Crystal record: Mg5Co (P4/mmm)

This crystal was derived from Mg5Ni (P4/mmm) by replacing Ni by Co.

r2SCAN: meta-GGA DFT (our DFT code), gave the structure
HSE06: hybrid DFT (our DFT code), relaxed for itself

Computing times, on virtual CPUs of a shared AMD EPYC server
Method | k-points | One run
r2SCAN (our DFT code) | 12×12×3 | 33 s on 1 CPU
SCAN (VASP) | 12×12×3 | not given
MS-B86bl (VASP) | 12×12×3 | not given
HSE06 (our DFT code) | 10×10×3 | 34 s on 4 CPUs
PBEsol+DMFT (w2dynamics) | 12×12×4 | not given
One run is the wall time to compute the 6-atom cell from scratch, at fixed geometry with those k-points, plus any analysis of its bands, orbitals and charges, which differs between methods. DMFT's k-points and times are for primitive cells, which can have fewer atoms, and one run covers its bands and all the iterations of its loop.

The properties listed below are for a state with no moment on Co. The plasma energy is the unscreened one, from the bands' slopes on the Fermi surface, which was sampled on a fine grid of its own, and not on the k-mesh. It is not the plasmon's energy, which is shifted by transitions between bands. Among metals that have been measured, Drude fits to optical data mostly come within 10% of such values for simple and noble metals. They are up to about 40% lower for transition metals and their compounds, and lower still for strongly correlated ones. The mean over directions is a root mean square. The resistivity is only the part that phonons cause in a perfect, ordered crystal, by the Boltzmann equation with harmonic phonons and no thermal expansion. In tests, half of 74 compounds measured 1.1 to 2 times r2SCAN's value, or 1.2 to 2.1 times PBEsol's, in part from their defects. A quarter measured more, carbides often several times as much, and a few about a third less than was computed. The mean over directions is the inverse of the mean conductivity, and is near a polycrystal's value. HSE06 tends to make a metal's bands too wide and its moments too large, so a GGA is often nearer to measurement.

The crystal is tetragonal (P4/mmm). Its primitive cell in extended XYZ format, in Å:
6
Lattice="3.1708 0 0 0 3.1708 0 0 0 11.3669" pbc="T T T"
Mg 0 0 0
Mg 0 0 4.303
Mg 0 0 7.064
Mg 1.585 1.585 2.174
Mg 1.585 1.585 9.193
Co 1.585 1.585 5.683

Property | Method and value
Formation energy (eV/atom) | r2SCAN gives 0.128, HSE06 gives 0.162
Volume per atom (Å³) | r2SCAN gives 19.05, HSE06 gives 19.21
Resistivity from phonons at 300 K (mean over directions), in μΩ cm | r2SCAN gives 6.41
Drude plasma energy (mean over directions), in eV | r2SCAN gives 5.47

It has no band gap in r2SCAN. It has none in HSE06 either. The force field EAM disagrees on the volume per atom, giving 20.71 Å³. Dynamical mean-field theory (PBEsol+DMFT in w2dynamics; U = 7.3 eV and J = 0.88 eV on Co d) describes the paramagnet at 600 K. Such results depend on U and J. The paramagnet is a Fermi liquid. It has a mass enhancement of 1.4 and no large unscreened d moment.

At 0 K, r2SCAN finds no imaginary vibration in a supercell of 192 atoms. In r2SCAN it is unstable against its elements.